Relaxed structures: Nb2Mo3Si10

Films of Nb2Mo3Si10 were cut with (001) or (010) faces. Each has the bulk's composition, and bare surfaces. Indices refer to the conventional cell of the ordered crystal (Fmmm). On the tetragonal axes of the simpler crystal in which Nb and Mo aren't told apart, (001) is of the type {110} and (010) is of the type {001}. The in-plane lattice was held at the bulk's, and all atoms relaxed.

Nb2Mo3Si10 (Fmmm), relaxed in r2SCAN+SOC:
{"group": "Fmmm", "cell": {"a": 4.578, "b": 7.96, "c": 22.825}, "sites": [["Mo", "4a", 0, 0, 0], ["Mo", "8i", 0, 0, 0.4014], ["Nb", "8i", 0, 0, 0.1997], ["Si", "8h", 0, 0.1649, 0.5], ["Si", "16m", 0, 0.1657, 0.0989], ["Si", "16m", 0, 0.1665, 0.3014]]}

The (001) surface of Nb2Mo3Si10 (Fmmm), 11.4 Å film, relaxed in r2SCAN:
15
Lattice="4.5776 0 0 -2.2888 3.9802 0 0 0 22.0756" pbc="T T F"
Nb 2.289 0 6.475
Si 0 1.303 6.589
Si 2.289 2.677 6.589
Mo 0 0 8.811
Si 2.289 1.293 8.765
Si 0 2.687 8.765
Mo 2.289 0 11.038
Si 0 1.323 11.038
Si 2.289 2.657 11.038
Mo 0 0 13.265
Si 2.289 1.293 13.31
Si 0 2.687 13.31
Si 0 1.303 15.487
Si 2.289 2.677 15.487
Nb 2.289 0 15.6

The (001) surface of Nb2Mo3Si10 (Fmmm), 11.4 Å film, relaxed in PBEsol:
15
Lattice="4.5572 0 0 -2.2786 3.9793 0 0 0 22.0756" pbc="T T F"
Nb 2.279 0 6.496
Si 0 1.307 6.597
Si 2.279 2.672 6.597
Mo 0 0 8.819
Si 2.279 1.294 8.774
Si 0 2.685 8.774
Mo 2.279 0 11.038
Si 0 1.325 11.038
Si 2.279 2.654 11.038
Mo 0 0 13.256
Si 2.279 1.294 13.302
Si 0 2.685 13.302
Si 0 1.307 15.479
Si 2.279 2.672 15.479
Nb 2.279 0 15.579

The (001) surface of Nb2Mo3Si10 (Fmmm), 11.4 Å film, relaxed in r2SCAN+SOC:
15
Lattice="4.5775 0 0 -2.2887 3.9803 0 0 0 22.0756" pbc="T T F"
Nb 2.289 0 6.475
Si 0 1.303 6.588
Si 2.289 2.678 6.588
Mo 0 0 8.811
Si 2.289 1.293 8.765
Si 0 2.687 8.765
Mo 2.289 0 11.038
Si 0 1.323 11.038
Si 2.289 2.657 11.038
Mo 0 0 13.265
Si 2.289 1.293 13.311
Si 0 2.687 13.311
Si 0 1.303 15.487
Si 2.289 2.678 15.487
Nb 2.289 0 15.6

The (010) surface of Nb2Mo3Si10 (Fmmm), 8.0 Å film, relaxed in r2SCAN:
30
Lattice="4.5776 0 0 -2.2888 11.4124 0 0 0 19.6336" pbc="T T F"
Si 0 0 6.697
Si 2.289 2.185 6.689
Si 0 4.463 6.674
Si 2.289 6.949 6.674
Si 0 9.228 6.689
Nb 2.289 4.544 7.758
Nb 0 6.868 7.758
Mo 2.289 0 7.892
Mo 0 2.24 7.912
Mo 2.289 9.173 7.912
Si 0 0 9.195
Si 2.289 2.263 9.186
Si 0 4.532 9.184
Si 2.289 6.881 9.184
Si 0 9.15 9.186
Si 2.289 0 10.439
Si 0 2.263 10.447
Si 2.289 4.532 10.45
Si 0 6.881 10.45
Si 2.289 9.15 10.447
Mo 0 0 11.741
Mo 2.289 2.24 11.722
Mo 0 9.173 11.722
Nb 0 4.544 11.876
Nb 2.289 6.868 11.876
Si 2.289 0 12.937
Si 0 2.185 12.945
Si 2.289 9.228 12.945
Si 2.289 4.463 12.959
Si 0 6.949 12.959

The (010) surface of Nb2Mo3Si10 (Fmmm), 8.0 Å film, relaxed in PBEsol:
30
Lattice="4.5572 0 0 -2.2786 11.367 0 0 0 19.6336" pbc="T T F"
Si 0 0 6.685
Si 2.279 2.18 6.679
Si 0 4.448 6.66
Si 2.279 6.919 6.66
Si 0 9.187 6.679
Nb 2.279 4.527 7.76
Nb 0 6.84 7.76
Mo 2.279 0 7.89
Mo 0 2.234 7.91
Mo 2.279 9.133 7.91
Si 0 0 9.192
Si 2.279 2.257 9.184
Si 0 4.518 9.179
Si 2.279 6.849 9.179
Si 0 9.11 9.184
Si 2.279 0 10.441
Si 0 2.257 10.449
Si 2.279 9.11 10.449
Si 2.279 4.518 10.454
Si 0 6.849 10.454
Mo 0 0 11.743
Mo 2.279 2.234 11.724
Mo 0 9.133 11.724
Nb 0 4.527 11.874
Nb 2.279 6.84 11.874
Si 2.279 0 12.949
Si 0 2.18 12.955
Si 2.279 4.448 12.974
Si 0 6.919 12.974
Si 2.279 9.187 12.955

The (010) surface of Nb2Mo3Si10 (Fmmm), 8.0 Å film, relaxed in r2SCAN+SOC:
30
Lattice="4.5775 0 0 -2.2887 11.4128 0 0 0 19.6336" pbc="T T F"
Si 0 0 6.696
Si 2.289 2.185 6.688
Si 0 4.463 6.674
Si 2.289 6.95 6.674
Si 0 9.228 6.688
Nb 2.289 4.544 7.758
Nb 0 6.868 7.758
Mo 2.289 0 7.892
Mo 0 2.24 7.912
Mo 2.289 9.173 7.912
Si 0 0 9.195
Si 2.289 2.263 9.186
Si 0 4.532 9.184
Si 2.289 6.881 9.184
Si 0 9.15 9.186
Si 2.289 0 10.439
Si 0 2.263 10.447
Si 2.289 4.532 10.45
Si 0 6.881 10.45
Si 2.289 9.15 10.447
Mo 0 0 11.741
Mo 2.289 2.24 11.722
Mo 0 9.173 11.722
Nb 0 4.544 11.875
Nb 2.289 6.868 11.875
Si 2.289 0 12.937
Si 0 2.185 12.945
Si 2.289 9.228 12.945
Si 2.289 4.463 12.959
Si 0 6.95 12.959
